Relaxed structures: WNb3S8

Biaxial strain was applied to WNb3S8 in the (0001) plane. Positive strain is tensile. The atoms and the rest of the lattice relaxed, so that the only stress is the imposed one.

WNb3S8 (P-6m2), relaxed in PBE+D3(BJ) (VASP):
{"group": "P-6m2", "cell": {"a": 3.262, "c": 23.91}, "sites": [["Nb", "1a", 0, 0, 0], ["Nb", "2h", "1/3", "2/3", 0.2498], ["S", "2g", 0, 0, 0.1841], ["S", "2g", 0, 0, 0.316], ["S", "2h", "1/3", "2/3", 0.066], ["S", "2h", "1/3", "2/3", 0.4358], ["W", "1b", 0, 0, 0.5]]}

WNb3S8 (P-6m2), -1% biaxial strain in the (0001) plane, relaxed in PBE+D3(BJ) (VASP):
{"group": "P-6m2", "cell": {"a": 3.23, "c": 23.974}, "sites": [["Nb", "1a", 0, 0, 0], ["Nb", "2h", "1/3", "2/3", 0.2499], ["S", "2g", 0, 0, 0.1838], ["S", "2g", 0, 0, 0.3164], ["S", "2h", "1/3", "2/3", 0.0663], ["S", "2h", "1/3", "2/3", 0.4355], ["W", "1b", 0, 0, 0.5]]}

WNb3S8 (P-6m2), +1% biaxial strain in the (0001) plane, relaxed in PBE+D3(BJ) (VASP):
{"group": "P-6m2", "cell": {"a": 3.295, "c": 23.838}, "sites": [["Nb", "1a", 0, 0, 0], ["Nb", "2h", "1/3", "2/3", 0.2498], ["S", "2g", 0, 0, 0.1843], ["S", "2g", 0, 0, 0.3157], ["S", "2h", "1/3", "2/3", 0.0657], ["S", "2h", "1/3", "2/3", 0.4361], ["W", "1b", 0, 0, 0.5]]}

WNb3S8 (P-6m2), +2% biaxial strain in the (0001) plane, relaxed in PBE+D3(BJ) (VASP):
{"group": "P-6m2", "cell": {"a": 3.328, "c": 23.755}, "sites": [["Nb", "1a", 0, 0, 0], ["Nb", "2h", "1/3", "2/3", 0.2496], ["S", "2g", 0, 0, 0.1844], ["S", "2g", 0, 0, 0.3153], ["S", "2h", "1/3", "2/3", 0.0654], ["S", "2h", "1/3", "2/3", 0.4363], ["W", "1b", 0, 0, 0.5]]}

WNb3S8 (P-6m2), +2% biaxial strain in the (0001) plane, other dimensions held, relaxed in PBE+D3(BJ) (VASP):
{"group": "P-6m2", "cell": {"a": 3.328, "c": 23.909}, "sites": [["Nb", "1a", 0, 0, 0], ["Nb", "2h", "1/3", "2/3", 0.2497], ["S", "2g", 0, 0, 0.1848], ["S", "2g", 0, 0, 0.315], ["S", "2h", "1/3", "2/3", 0.0651], ["S", "2h", "1/3", "2/3", 0.4367], ["W", "1b", 0, 0, 0.5]]}
